Relaxed structures from a DFT study of Ti on C's site in SiC (F-43m); Ti relaxed off the site, like an interstitial beside a vacancy

They can include metastable forms, forms that only their symmetry keeps from distorting, and reference structures, such as a clean host or a free molecule. Many lattices were held, and may come from another functional.

A supercell with the defect (31 C, 32 Si and 1 Ti atoms, charge +2), relaxed in r2SCAN:
64
Lattice="0 8.7081 0 -8.7081 0 0 0 0 8.7081" pbc="T T T"
Si -2.156 6.554 0
Si -8.618 0.092 0.091
C -3.258 1.076 1.075
C -5.447 3.263 1.066
C -1.179 3.324 1.058
C -3.264 5.446 1.076
C -7.634 5.452 1.075
C -5.386 7.531 1.058
C -1.058 7.652 1.11
Ti -6.791 1.919 1.919
Si -4.253 2.174 2.173
Si -0.325 2.214 2.214
Si -2.211 4.389 2.175
Si -6.536 4.457 2.173
Si -4.321 6.499 2.175
Si -0.03 6.514 2.184
Si -6.496 8.385 2.214
Si -2.196 8.68 2.183
C -5.447 1.067 3.262
C -1.179 1.059 3.324
C -7.643 3.263 3.262
C -3.266 3.274 3.274
C -5.436 5.445 3.274
C -1.109 5.438 3.266
C -7.651 7.531 3.324
C -3.272 7.601 3.266
Si -2.211 2.176 4.388
Si -4.351 4.359 4.358
Si -0.038 4.369 4.368
Si -6.534 6.499 4.388
Si -2.177 6.533 4.368
Si -4.341 8.672 4.368
Si -0.014 8.696 4.362
Si -6.536 2.174 4.456
C -3.264 1.076 5.445
C -5.436 3.274 5.444
C -1.109 3.267 5.438
C -7.634 5.446 5.445
C -3.267 5.443 5.442
C -5.444 7.601 5.438
C -7.634 1.076 5.451
C -1.087 7.623 5.455
Si -4.321 2.176 6.499
Si -0.03 2.184 6.513
Si -6.534 4.389 6.499
Si -2.177 4.369 6.532
Si -4.341 6.533 6.532
Si -6.526 8.68 6.513
Si -2.156 0.001 6.553
Si -0.001 6.554 6.553
C -5.386 1.059 7.53
C -7.651 3.324 7.53
C -3.272 3.267 7.6
C -5.444 5.438 7.6
C -1.087 5.456 7.622
C -3.254 7.623 7.622
C -1.058 1.11 7.651
C -7.6 7.652 7.651
Si -6.496 2.214 8.384
Si -2.196 2.184 8.679
Si -4.341 4.369 8.671
Si -0.014 4.362 8.695
Si -6.526 6.514 8.679
Si -4.348 8.696 8.695

A supercell with the defect (107 C, 108 Si and 1 Ti atoms, charge +2), relaxed in r2SCAN:
216
Lattice="0 13.0622 0 -13.0622 0 0 0 0 13.0622" pbc="T T T"
Si -2.156 10.906 0.008
Si -12.975 0.087 0.087
C -7.603 1.074 1.074
C -3.271 1.09 1.09
C -9.801 3.261 1.067
C -5.445 3.266 1.084
C -1.187 3.337 1.063
C -7.626 5.436 1.08
C -11.988 5.459 1.074
C -3.294 5.467 1.082
C -9.796 7.617 1.084
C -5.441 7.621 1.083
C -1.096 7.623 1.085
C -11.972 9.791 1.09
C -7.595 9.768 1.082
C -3.255 9.807 1.09
C -9.725 11.875 1.063
C -5.439 11.966 1.085
C -1.054 12.009 1.121
Ti -11.147 1.915 1.917
Si -8.597 2.173 2.172
Si -4.361 2.178 2.178
Si -0.335 2.22 2.219
Si -6.52 4.365 2.168
Si -2.236 4.401 2.182
Si -10.889 4.465 2.172
Si -8.698 6.542 2.168
Si -4.367 6.544 2.176
Si -0.018 6.548 2.177
Si -10.884 8.701 2.178
Si -6.518 8.695 2.176
Si -2.188 8.705 2.178
Si -8.661 10.826 2.182
Si -0.019 10.85 2.188
Si -4.358 10.875 2.178
Si -10.842 12.728 2.219
Si -6.515 13.044 2.177
Si -2.213 13.043 2.188
C -9.801 1.067 3.261
C -5.445 1.084 3.266
C -1.186 1.063 3.337
C -11.995 3.262 3.261
C -7.608 3.272 3.272
C -3.283 3.272 3.273
C -5.449 5.446 3.264
C -9.79 5.454 3.272
C -1.103 5.45 3.262
C -11.978 7.617 3.266
C -7.616 7.614 3.264
C -3.274 7.619 3.266
C -9.79 9.779 3.273
C -5.443 9.788 3.266
C -1.103 9.78 3.274
C -12 11.876 3.337
C -7.612 11.959 3.262
C -3.282 11.96 3.274
Si -6.52 2.168 4.364
Si -2.236 2.182 4.401
Si -8.703 4.359 4.359
Si -4.368 4.361 4.36
Si -0.044 4.37 4.37
Si -10.894 6.542 4.364
Si -6.531 6.531 4.356
Si -2.191 6.54 4.362
Si -8.702 8.695 4.36
Si -4.356 8.706 4.36
Si -0.008 8.7 4.363
Si -10.88 10.826 4.401
Si -6.522 10.871 4.362
Si -2.187 10.875 4.361
Si -8.692 13.019 4.37
Si -0.018 13.044 4.371
Si -4.363 13.054 4.363
Si -10.89 2.172 4.466
C -7.626 1.081 5.437
C -5.449 3.264 5.446
C -11.982 5.437 5.437
C -7.622 5.44 5.44
C -3.274 5.444 5.444
C -9.798 7.613 5.446
C -5.445 7.617 5.444
C -1.096 7.618 5.448
C -7.618 9.788 5.444
C -3.269 9.793 5.449
C -5.444 11.966 5.448
C -11.989 1.073 5.459
C -3.294 1.082 5.467
C -9.79 3.272 5.454
C -1.103 3.262 5.45
C -11.98 9.768 5.467
C -9.8 11.959 5.45
C -1.098 11.965 5.451
Si -8.698 2.168 6.542
Si -4.367 2.176 6.543
Si -0.018 2.178 6.548
Si -10.894 4.364 6.542
Si -6.531 4.356 6.531
Si -2.191 4.362 6.54
Si -8.706 6.531 6.531
Si -4.357 6.535 6.535
Si -0.01 6.536 6.536
Si -10.886 8.695 6.543
Si -6.527 8.705 6.535
Si -2.181 8.71 6.539
Si -8.7 10.871 6.54
Si -4.352 10.881 6.539
Si -0.005 10.875 6.541
Si -10.885 13.044 6.548
Si -6.526 13.052 6.536
Si -2.187 13.057 6.541
C -9.797 1.084 7.617
C -5.441 1.084 7.622
C -1.096 1.085 7.623
C -11.979 3.266 7.617
C -7.617 3.264 7.614
C -3.274 3.266 7.619
C -9.798 5.446 7.614
C -5.445 5.443 7.617
C -1.096 5.447 7.618
C -11.979 7.621 7.622
C -7.619 7.617 7.617
C -3.268 7.622 7.622
C -9.796 9.788 7.619
C -5.44 9.794 7.622
C -1.092 9.798 7.629
C -11.977 11.966 7.623
C -7.615 11.966 7.618
C -3.264 11.97 7.629
Si -10.884 2.178 8.701
Si -6.519 2.176 8.695
Si -2.188 2.179 8.704
Si -8.702 4.361 8.694
Si -4.356 4.36 8.706
Si -0.008 4.363 8.7
Si -10.886 6.544 8.695
Si -6.527 6.535 8.705
Si -2.181 6.539 8.71
Si -8.703 8.706 8.706
Si -4.351 8.711 8.711
Si -0.003 8.715 8.715
Si -10.883 10.875 8.704
Si -6.523 10.881 8.71
Si -2.174 10.888 8.72
Si -8.699 13.054 8.7
Si -4.347 13.059 8.715
Si -0.002 13.06 8.708
C -11.972 1.09 9.791
C -7.595 1.083 9.769
C -3.255 1.09 9.807
C -9.79 3.272 9.78
C -5.443 3.266 9.788
C -1.103 3.274 9.78
C -7.618 5.444 9.789
C -3.269 5.449 9.793
C -11.98 5.467 9.769
C -9.796 7.619 9.788
C -5.44 7.622 9.794
C -1.092 7.628 9.799
C -11.973 9.807 9.807
C -7.613 9.793 9.793
C -3.261 9.801 9.801
C -9.789 11.959 9.78
C -5.434 11.97 9.799
C -1.079 11.983 9.811
Si -8.661 2.183 10.826
Si -0.019 2.189 10.849
Si -10.879 4.401 10.826
Si -10.873 13.043 10.849
Si -2.156 0.007 10.906
Si -4.358 2.179 10.874
Si -6.523 4.362 10.871
Si -2.187 4.361 10.875
Si -8.7 6.54 10.871
Si -4.352 6.539 10.881
Si -0.005 6.541 10.875
Si -10.883 8.704 10.874
Si -6.523 8.71 10.881
Si -2.174 8.72 10.888
Si -13.055 10.906 10.906
Si -8.701 10.875 10.875
Si -4.343 10.888 10.888
Si -6.522 13.057 10.875
C -9.726 1.063 11.876
C -11.999 3.336 11.876
C -5.439 1.085 11.966
C -1.054 1.121 12.009
C -7.612 3.262 11.959
C -3.282 3.274 11.959
C -9.8 5.45 11.959
C -5.444 5.447 11.966
C -1.097 5.45 11.965
C -11.977 7.623 11.966
C -7.615 7.618 11.966
C -3.264 7.628 11.971
C -9.789 9.78 11.959
C -5.434 9.798 11.971
C -1.079 9.811 11.983
C -11.941 12.009 12.009
C -7.612 11.965 11.965
C -3.251 11.983 11.983
Si -10.844 2.218 12.728
Si -6.514 2.178 13.044
Si -2.213 2.189 13.043
Si -8.693 4.369 13.019
Si -0.018 4.37 13.044
Si -10.884 6.548 13.044
Si -10.873 10.849 13.043
Si -8.692 13.044 13.044
Si -4.363 4.363 13.054
Si -6.526 6.536 13.052
Si -2.187 6.541 13.057
Si -8.699 8.7 13.054
Si -4.347 8.715 13.059
Si -0.002 8.708 13.06
Si -6.522 10.875 13.057
Si -4.354 13.06 13.06

A supercell with the defect (31 C, 32 Si and 1 Ti atoms, charge +2), relaxed in HSE06 with r2SCAN's correction to the forces for the k-mesh:
64
Lattice="0 8.6873 0 -8.6873 0 0 0 0 8.6873" pbc="T T T"
Si -8.596 0.091 0.09
C -3.25 1.07 1.072
C -5.439 3.249 1.061
C -1.177 3.313 1.055
C -7.618 5.437 1.072
C -3.257 5.43 1.072
C -5.374 7.51 1.055
C -1.054 7.634 1.107
Ti -6.771 1.917 1.918
Si -4.241 2.168 2.166
Si -0.321 2.207 2.205
Si -6.52 4.446 2.166
Si -2.205 4.378 2.168
Si -4.31 6.483 2.168
Si -0.028 6.498 2.177
Si -6.481 8.366 2.205
Si -2.19 8.659 2.177
C -5.439 1.059 3.25
C -1.177 1.053 3.316
C -7.628 3.248 3.25
C -3.259 3.264 3.266
C -5.423 5.429 3.266
C -1.107 5.422 3.258
C -7.634 7.51 3.316
C -3.265 7.58 3.258
Si -4.339 4.348 4.347
Si -0.013 8.674 4.348
Si -6.519 2.168 4.444
Si -2.205 2.17 4.376
Si -0.037 4.357 4.355
Si -6.518 6.482 4.376
Si -2.171 6.517 4.356
Si -4.331 8.65 4.355
C -7.617 1.07 5.439
C -3.257 1.07 5.432
C -5.423 3.264 5.431
C -1.107 3.256 5.424
C -7.617 5.43 5.432
C -3.259 5.428 5.43
C -5.432 7.58 5.424
C -1.085 7.602 5.443
Si -2.149 0.001 6.536
Si -4.309 2.17 6.481
Si -0.028 2.178 6.496
Si -6.518 4.378 6.481
Si -2.171 4.358 6.515
Si -4.329 6.517 6.515
Si 0.001 6.538 6.536
Si -6.509 8.659 6.496
C -5.373 1.053 7.512
C -7.634 3.314 7.512
C -1.053 1.105 7.636
C -3.265 3.256 7.582
C -5.432 5.423 7.582
C -1.085 5.441 7.604
C -7.583 7.634 7.636
C -3.247 7.602 7.604
Si -6.48 2.208 8.363
Si -4.33 4.357 8.649
Si -2.19 2.178 8.657
Si -0.013 4.35 8.672
Si -6.509 6.498 8.657
Si -2.149 6.538 8.686
Si -4.338 8.674 8.672

A supercell with the defect (31 C, 32 Si and 1 Ti atoms, charge +2), relaxed in PBEsol with r2SCAN's correction to the forces for the k-mesh:
64
Lattice="0 8.7165 0 -8.7165 0 0 0 0 8.7165" pbc="T T T"
Si -8.61 0.106 0.105
C -3.261 1.072 1.074
C -5.46 3.256 1.065
C -1.183 3.325 1.057
C -3.269 5.448 1.075
C -7.644 5.456 1.074
C -5.391 7.533 1.057
C -1.055 7.661 1.109
Ti -6.777 1.939 1.943
Si -4.252 2.174 2.173
Si -0.318 2.204 2.2
Si -2.212 4.392 2.175
Si -6.543 4.464 2.173
Si -4.325 6.505 2.175
Si -0.03 6.52 2.182
Si -6.512 8.399 2.2
Si -2.196 8.687 2.182
C -5.459 1.064 3.26
C -1.182 1.056 3.327
C -7.653 3.258 3.26
C -3.269 3.275 3.277
C -5.441 5.447 3.277
C -1.112 5.441 3.268
C -7.661 7.535 3.327
C -3.276 7.605 3.268
Si -2.212 2.177 4.389
Si -4.353 4.363 4.361
Si -0.039 4.371 4.37
Si -6.54 6.505 4.389
Si -2.177 6.539 4.372
Si -4.345 8.677 4.37
Si -0.014 8.703 4.36
Si -6.542 2.174 4.463
C -3.269 1.073 5.45
C -5.441 3.275 5.449
C -1.112 3.266 5.443
C -7.643 5.448 5.45
C -3.271 5.446 5.448
C -5.45 7.604 5.443
C -7.645 1.072 5.458
C -1.089 7.628 5.461
Si -4.325 2.177 6.503
Si -0.03 2.184 6.518
Si -6.54 4.391 6.503
Si -2.178 4.373 6.537
Si -4.343 6.539 6.537
Si -6.532 8.686 6.518
Si -2.154 0.001 6.56
Si -8.715 6.562 6.56
C -5.392 1.055 7.536
C -7.661 3.325 7.536
C -3.276 3.266 7.607
C -5.45 5.44 7.607
C -1.089 5.459 7.629
C -3.257 7.628 7.629
C -1.055 1.107 7.664
C -7.61 7.662 7.664
Si -6.512 2.204 8.398
Si -2.197 2.185 8.685
Si -4.346 4.37 8.676
Si -0.014 4.362 8.701
Si -6.532 6.52 8.685
Si -2.155 6.562 8.716
Si -4.354 8.703 8.701
